Relaxed structures: TiNi5Cu2

Films of TiNi5Cu2 with (100) faces were cut to different thicknesses. Each has the bulk's composition, and bare surfaces. Indices refer to the conventional cell of the ordered crystal (I4/mmm). On the tetragonal axes of the simpler crystal in which Ti and Ni aren't told apart, (100) is of the type {110}. The in-plane lattice was held at the bulk's, and all atoms relaxed.

The (100) surface of TiNi5Cu2 (I4/mmm), 3.6 Å film, relaxed in r2SCAN:
16
Lattice="13.8127 0 0 0 3.5942 0 0 0 14.7903" pbc="T T F"
Ti 6.906 1.797 6.418
Ni 5.113 0 6.537
Ni 8.7 0 6.537
Cu 3.441 1.797 6.501
Cu 10.372 1.797 6.501
Ni 1.663 0 6.67
Ni 12.15 0 6.67
Ni 0 1.797 6.724
Ni 6.906 0 8.066
Ni 5.243 1.797 8.12
Ni 8.569 1.797 8.12
Cu 3.465 0 8.29
Cu 10.347 0 8.29
Ni 1.793 1.797 8.253
Ni 12.019 1.797 8.253
Ti 0 0 8.372

The (100) surface of TiNi5Cu2 (I4/mmm), 3.6 Å film, relaxed in PBEsol:
16
Lattice="13.7852 0 0 0 3.5804 0 0 0 14.7903" pbc="T T F"
Ti 6.893 1.79 6.429
Ni 5.101 0 6.538
Ni 8.684 0 6.538
Cu 3.432 1.79 6.501
Cu 10.353 1.79 6.501
Ni 1.665 0 6.67
Ni 12.12 0 6.67
Ni 0 1.79 6.726
Ni 6.893 0 8.064
Ni 5.227 1.79 8.121
Ni 8.558 1.79 8.121
Cu 3.461 0 8.29
Cu 10.325 0 8.29
Ni 1.791 1.79 8.252
Ni 11.994 1.79 8.252
Ti 0 0 8.361

The (100) surface of TiNi5Cu2 (I4/mmm), 3.6 Å film, relaxed in r2SCAN+rVV10:
16
Lattice="13.7559 0 0 0 3.5828 0 0 0 14.7903" pbc="T T F"
Ti 6.878 1.791 6.407
Ni 5.09 0 6.532
Ni 8.666 0 6.532
Cu 3.423 1.791 6.499
Cu 10.332 1.791 6.499
Ni 1.657 0 6.671
Ni 12.099 0 6.671
Ni 0 1.791 6.727
Ni 6.878 0 8.063
Ni 5.221 1.791 8.119
Ni 8.534 1.791 8.119
Cu 3.455 0 8.291
Cu 10.301 0 8.291
Ni 1.788 1.791 8.258
Ni 11.968 1.791 8.258
Ti 0 0 8.383

The (100) surface of TiNi5Cu2 (I4/mmm), 5.4 Å film, relaxed in r2SCAN:
24
Lattice="13.8127 0 0 0 3.5942 0 0 0 16.5805" pbc="T T F"
Cu 3.485 1.797 6.478
Ti 6.906 1.797 6.494
Cu 10.328 1.797 6.478
Ni 1.696 0 6.582
Ni 5.19 0 6.605
Ni 8.623 0 6.605
Ni 12.117 0 6.582
Ni 0 1.797 6.587
Ti 0 0 8.29
Cu 3.444 0 8.29
Ni 6.906 0 8.29
Cu 10.368 0 8.29
Ni 1.802 1.797 8.29
Ni 5.204 1.797 8.29
Ni 8.609 1.797 8.29
Ni 12.011 1.797 8.29
Ni 1.696 0 9.998
Ni 5.19 0 9.976
Ni 8.623 0 9.976
Ni 12.117 0 9.998
Ni 0 1.797 9.993
Cu 3.485 1.797 10.103
Ti 6.906 1.797 10.086
Cu 10.328 1.797 10.103

The (100) surface of TiNi5Cu2 (I4/mmm), 5.4 Å film, relaxed in PBEsol:
24
Lattice="13.7852 0 0 0 3.5804 0 0 0 16.5805" pbc="T T F"
Cu 3.473 1.79 6.484
Ti 6.893 1.79 6.504
Cu 10.313 1.79 6.484
Ni 1.694 0 6.587
Ni 5.18 0 6.608
Ni 8.606 0 6.608
Ni 12.091 0 6.587
Ni 0 1.79 6.593
Ti 0 0 8.29
Cu 3.439 0 8.29
Ni 6.893 0 8.29
Cu 10.347 0 8.29
Ni 1.793 1.79 8.29
Ni 5.194 1.79 8.29
Ni 8.591 1.79 8.29
Ni 11.992 1.79 8.29
Ni 1.694 0 9.994
Ni 5.18 0 9.973
Ni 8.606 0 9.973
Ni 12.091 0 9.994
Ni 0 1.79 9.987
Cu 3.473 1.79 10.096
Ti 6.893 1.79 10.076
Cu 10.313 1.79 10.096

The (100) surface of TiNi5Cu2 (I4/mmm), 5.4 Å film, relaxed in r2SCAN+rVV10:
24
Lattice="13.7559 0 0 0 3.5828 0 0 0 16.5805" pbc="T T F"
Cu 3.468 1.791 6.478
Ti 6.878 1.791 6.49
Cu 10.288 1.791 6.478
Ni 1.691 0 6.581
Ni 5.165 0 6.606
Ni 8.591 0 6.606
Ni 12.065 0 6.581
Ni 0 1.791 6.585
Ti 0 0 8.29
Cu 3.43 0 8.29
Ni 6.878 0 8.29
Cu 10.326 0 8.29
Ni 1.793 1.791 8.29
Ni 5.181 1.791 8.29
Ni 8.575 1.791 8.29
Ni 11.962 1.791 8.29
Ni 1.691 0 10
Ni 5.165 0 9.974
Ni 8.591 0 9.974
Ni 12.065 0 10
Ni 0 1.791 9.995
Cu 3.468 1.791 10.102
Ti 6.878 1.791 10.091
Cu 10.288 1.791 10.102

The (100) surface of TiNi5Cu2 (I4/mmm), 7.2 Å film, relaxed in r2SCAN:
32
Lattice="13.8127 0 0 0 3.5942 0 0 0 18.3707" pbc="T T F"
Cu 3.468 1.797 6.485
Ti 6.906 1.797 6.501
Cu 10.345 1.797 6.485
Ni 1.701 0 6.579
Ni 5.184 0 6.605
Ni 8.629 0 6.605
Ni 12.112 0 6.579
Ni 0 1.797 6.582
Ti 0 0 8.284
Cu 3.446 0 8.277
Ni 6.906 0 8.262
Cu 10.367 0 8.277
Ni 1.763 1.797 8.278
Ni 5.184 1.797 8.273
Ni 8.629 1.797 8.273
Ni 12.049 1.797 8.278
Ni 1.722 0 10.098
Ni 5.143 0 10.093
Ni 8.67 0 10.093
Ni 12.09 0 10.098
Ni 0 1.797 10.108
Cu 3.461 1.797 10.093
Ti 6.906 1.797 10.087
Cu 10.352 1.797 10.093
Ni 6.906 0 11.789
Ni 1.723 1.797 11.766
Ni 5.206 1.797 11.792
Ni 8.607 1.797 11.792
Ni 12.09 1.797 11.766
Ti 0 0 11.869
Cu 3.439 0 11.886
Cu 10.374 0 11.886

The (100) surface of TiNi5Cu2 (I4/mmm), 7.2 Å film, relaxed in PBEsol:
32
Lattice="13.7852 0 0 0 3.5804 0 0 0 18.3707" pbc="T T F"
Cu 3.458 1.79 6.496
Ti 6.893 1.79 6.515
Cu 10.327 1.79 6.496
Ni 1.701 0 6.587
Ni 5.172 0 6.611
Ni 8.613 0 6.611
Ni 12.084 0 6.587
Ni 0 1.79 6.594
Ti 0 0 8.283
Cu 3.44 0 8.282
Ni 6.893 0 8.265
Cu 10.345 0 8.282
Ni 1.758 1.79 8.282
Ni 5.175 1.79 8.277
Ni 8.61 1.79 8.277
Ni 12.028 1.79 8.282
Ni 1.718 0 10.094
Ni 5.135 0 10.089
Ni 8.65 0 10.089
Ni 12.068 0 10.094
Ni 0 1.79 10.106
Cu 3.453 1.79 10.088
Ti 6.893 1.79 10.088
Cu 10.333 1.79 10.088
Ni 6.893 0 11.776
Ni 1.72 1.79 11.76
Ni 5.191 1.79 11.783
Ni 8.594 1.79 11.783
Ni 12.065 1.79 11.76
Ti 0 0 11.856
Cu 3.434 0 11.875
Cu 10.351 0 11.875

The (100) surface of TiNi5Cu2 (I4/mmm), 7.2 Å film, relaxed in r2SCAN+rVV10:
32
Lattice="13.7559 0 0 0 3.5828 0 0 0 18.3707" pbc="T T F"
Cu 3.45 1.791 6.487
Ti 6.878 1.791 6.496
Cu 10.306 1.791 6.487
Ni 1.695 0 6.581
Ni 5.159 0 6.606
Ni 8.597 0 6.606
Ni 12.061 0 6.581
Ni 0 1.791 6.584
Ti 0 0 8.289
Cu 3.431 0 8.28
Ni 6.878 0 8.262
Cu 10.325 0 8.28
Ni 1.757 1.791 8.282
Ni 5.161 1.791 8.274
Ni 8.595 1.791 8.274
Ni 11.999 1.791 8.282
Ni 1.717 0 10.097
Ni 5.121 0 10.088
Ni 8.634 0 10.088
Ni 12.039 0 10.097
Ni 0 1.791 10.109
Cu 3.447 1.791 10.09
Ti 6.878 1.791 10.082
Cu 10.309 1.791 10.09
Ni 6.878 0 11.787
Ni 1.719 1.791 11.765
Ni 5.183 1.791 11.79
Ni 8.573 1.791 11.79
Ni 12.037 1.791 11.765
Ti 0 0 11.875
Cu 3.428 0 11.883
Cu 10.328 0 11.883

The (100) surface of TiNi5Cu2 (I4/mmm), 9.0 Å film, relaxed in r2SCAN:
40
Lattice="13.8127 0 0 0 3.5942 0 0 0 20.1609" pbc="T T F"
Cu 3.466 1.797 6.484
Ti 6.906 1.797 6.499
Cu 10.346 1.797 6.484
Ni 1.704 0 6.58
Ni 5.183 0 6.594
Ni 8.63 0 6.594
Ni 12.108 0 6.58
Ni 0 1.797 6.587
Ti 0 0 8.283
Cu 3.453 0 8.277
Ni 6.906 0 8.261
Cu 10.359 0 8.277
Ni 1.768 1.797 8.281
Ni 5.183 1.797 8.268
Ni 8.629 1.797 8.268
Ni 12.045 1.797 8.281
Ni 1.741 0 10.08
Ni 5.174 0 10.08
Ni 8.639 0 10.08
Ni 12.072 0 10.08
Ni 0 1.797 10.08
Cu 3.459 1.797 10.08
Ti 6.906 1.797 10.08
Cu 10.354 1.797 10.08
Ti 0 0 11.877
Cu 3.453 0 11.884
Ni 6.906 0 11.9
Cu 10.359 0 11.884
Ni 1.768 1.797 11.88
Ni 5.183 1.797 11.893
Ni 8.629 1.797 11.893
Ni 12.045 1.797 11.88
Ni 1.704 0 13.581
Ni 5.183 0 13.567
Ni 8.63 0 13.567
Ni 12.108 0 13.581
Ni 0 1.797 13.574
Cu 3.466 1.797 13.677
Ti 6.906 1.797 13.662
Cu 10.346 1.797 13.677

The (100) surface of TiNi5Cu2 (I4/mmm), 9.0 Å film, relaxed in PBEsol:
40
Lattice="13.7852 0 0 0 3.5804 0 0 0 20.1609" pbc="T T F"
Cu 3.457 1.79 6.497
Ti 6.893 1.79 6.514
Cu 10.328 1.79 6.497
Ni 1.703 0 6.591
Ni 5.172 0 6.603
Ni 8.613 0 6.603
Ni 12.082 0 6.591
Ni 0 1.79 6.603
Ti 0 0 8.288
Cu 3.448 0 8.285
Ni 6.893 0 8.266
Cu 10.337 0 8.285
Ni 1.762 1.79 8.288
Ni 5.175 1.79 8.276
Ni 8.61 1.79 8.276
Ni 12.023 1.79 8.288
Ni 1.736 0 10.08
Ni 5.166 0 10.08
Ni 8.619 0 10.08
Ni 12.049 0 10.08
Ni 0 1.79 10.08
Cu 3.452 1.79 10.08
Ti 6.893 1.79 10.08
Cu 10.333 1.79 10.08
Ti 0 0 11.873
Cu 3.448 0 11.875
Ni 6.893 0 11.895
Cu 10.337 0 11.875
Ni 1.762 1.79 11.873
Ni 5.175 1.79 11.885
Ni 8.61 1.79 11.885
Ni 12.023 1.79 11.873
Ni 1.703 0 13.57
Ni 5.172 0 13.558
Ni 8.613 0 13.558
Ni 12.082 0 13.57
Ni 0 1.79 13.558
Ti 6.893 1.79 13.647
Cu 3.457 1.79 13.664
Cu 10.328 1.79 13.664

The (100) surface of TiNi5Cu2 (I4/mmm), 9.0 Å film, relaxed in r2SCAN+rVV10:
40
Lattice="13.7559 0 0 0 3.5828 0 0 0 20.1609" pbc="T T F"
Cu 3.451 1.791 6.489
Ti 6.878 1.791 6.498
Cu 10.305 1.791 6.489
Ni 1.7 0 6.583
Ni 5.158 0 6.599
Ni 8.598 0 6.599
Ni 12.056 0 6.583
Ni 0 1.791 6.59
Ti 0 0 8.288
Cu 3.439 0 8.283
Ni 6.878 0 8.265
Cu 10.317 0 8.283
Ni 1.762 1.791 8.286
Ni 5.16 1.791 8.273
Ni 8.596 1.791 8.273
Ni 11.994 1.791 8.286
Ni 1.735 0 10.08
Ni 5.151 0 10.08
Ni 8.605 0 10.08
Ni 12.021 0 10.08
Ni 0 1.791 10.08
Cu 3.445 1.791 10.08
Ti 6.878 1.791 10.08
Cu 10.311 1.791 10.08
Ti 0 0 11.873
Cu 3.439 0 11.878
Ni 6.878 0 11.896
Cu 10.317 0 11.878
Ni 1.762 1.791 11.875
Ni 5.16 1.791 11.888
Ni 8.596 1.791 11.888
Ni 11.994 1.791 11.875
Ni 1.7 0 13.578
Ni 5.158 0 13.562
Ni 8.598 0 13.562
Ni 12.056 0 13.578
Ni 0 1.791 13.571
Cu 3.451 1.791 13.672
Ti 6.878 1.791 13.663
Cu 10.305 1.791 13.672
